Computed properties of YNbSn (P4/nmm)

YNbSn was derived from YNbSi (P4/nmm) by replacing Si by Sn.

Our DFT code relaxed the cell in r2SCAN, with our DFT code's soft PAW datasets, plane waves to 500 eV, Gaussian smearing of 0.1 eV. A copy was also relaxed with PBEsol (our DFT code).

Computing times, on virtual CPUs of a shared Intel Xeon server
Method | k-points | One run
r2SCAN (our DFT code) | 9×9×5 | 47 s on 1 CPU
PBEsol (our DFT code) | 9×9×5 | 35 s on 1 CPU
OFR2 (VASP) | 9×9×5 | not given
LAK (VASP) | 9×9×5 | not given
HSE06 (our DFT code) | 7×7×4 | 81 s on 4 CPUs
PBEsol+DMFT (w2dynamics) | 8×8×4 | not given
One run is the wall time to compute the 6-atom cell from scratch, at fixed geometry with those k-points, plus any analysis of its bands, orbitals and charges, which differs between methods. DMFT's k-points and times are for primitive cells, which can have fewer atoms, and one run covers its bands and all the iterations of its loop.

The plasma energy is the unscreened one, from the bands' slopes on the Fermi surface, which was sampled on a fine grid of its own, and not on the k-mesh. It is not the plasmon's energy, which is shifted by transitions between bands. Among metals that have been measured, Drude fits to optical data mostly come within 10% of such values for simple and noble metals. They are up to about 40% lower for transition metals and their compounds, and lower still for strongly correlated ones. The mean over directions is a root mean square. The product ρλ of resistivity and mean free path follows from the Fermi surface alone, which was sampled on a fine grid of its own, and not on the k-mesh. It assumes one mean free path λ for all electrons, and gives neither ρ nor λ by itself. The smaller it is, the less resistivity a thin film's or wire's surfaces add. As a guide to real films it is rough: among metals that have been measured, fits to resistivity against thickness match it for some, and are larger for most, at times tenfold. The mean over directions is a harmonic one, and can be far from the value in any one direction: here the values in the basal plane and along c differ by a factor of up to 1.5.

The crystal is tetragonal (P4/nmm). Its primitive cell in POSCAR format:
YNbSn
1.0
4.2195 0 0
0 4.2195 0
0 0 8.0946
Sn Y Nb
2 2 2
Direct
0.5 0 0.7473
0 0.5 0.2527
0.5 0 0.3451
0 0.5 0.6549
0 0 0
0.5 0.5 0

Property | Method and value
Formation energy (eV/atom) | r2SCAN gives −0.540, PBEsol gives −0.505
Volume per atom (Å³) | r2SCAN gives 24.02, PBEsol gives 23.17
Drude plasma energy (mean over directions), in eV | r2SCAN gives 3.01, PBEsol gives 3.26
Resistivity times mean free path, ρλ (mean over directions), in 10⁻¹⁶ Ω m² | r2SCAN gives 16.0, PBEsol gives 12.3

It has no band gap in r2SCAN, and the states at the Fermi level are mainly Y d and Nb d. It has none in HSE06 either. Dynamical mean-field theory (PBEsol+DMFT in w2dynamics; U = 3 eV and J = 0.48 eV on Nb d) describes the paramagnet at 600 K. Such results depend on U and J. The paramagnet is a Fermi liquid. It has a mass enhancement of 1.1 and no large unscreened d moment.

At 0 K, PBEsol finds it unstable against strain.